Crystal record: CoCu5 (P-3m1)

CoCu5 was modelled from NiCu5 (P-3m1; itself made from Cu by substitution) by replacing Ni by Co.

How was it computed?
We optimised the atoms and lattice with plane-wave PBEsol in VASP, keeping the symmetry. For comparison we relaxed it with the machine-learned potential MACE-MPA-0.

Computing times, on virtual CPUs of a shared server
Method | k-points | One run
PBEsol (VASP) | 16×16×3 | 3.8 min on 2 CPUs
MACE-MPA-0 | n/a | under 1 s on 1 CPU
One run is the wall time to compute the 6-atom cell from scratch, at fixed geometry with those k-points, plus any analysis of its bands, orbitals and charges, which differs between methods.

The density of states is a broadened average over interpolated bands, and can be 20% or more from the value at the Fermi level itself. Bulk CoCu5 was computed with parallel spins. At its relaxed geometry under PBEsol, one antiparallel start ends about 125 meV per magnetic atom higher, and no other order was tried.

Where are the atoms?
The crystal is trigonal (P-3m1). Its primitive cell in POSCAR format:
CoCu5
1.0
2.5016 0 0
-1.2508 2.1665 0
0 0 12.3794
Co Cu
1 5
Direct
0 0 0.5
0 0 0
0.3333 0.6667 0.1673
0.6667 0.3333 0.3347
0.3333 0.6667 0.6653
0.6667 0.3333 0.8327

What does the calculation predict?
Property | Method and value
Formation energy (eV/atom) | PBEsol gives 0.053, MACE-MPA-0 gives 0.052
Spin moment per atom (μB) | PBEsol gives 0.26
Volume per atom (Å³) | PBEsol gives 11.18, MACE-MPA-0 gives 11.82
Bulk modulus (GPa) | MACE-MPA-0 gives 137
Density of states at E_F (states/eV per atom) | PBEsol gives 0.53

It has no band gap in PBEsol, and the states at the Fermi level are mainly Co d and Cu d.

What is known of its stability?
At 0 K, MACE-MPA-0 finds no imaginary vibration at the zone centre. In PBEsol it is unstable against its elements.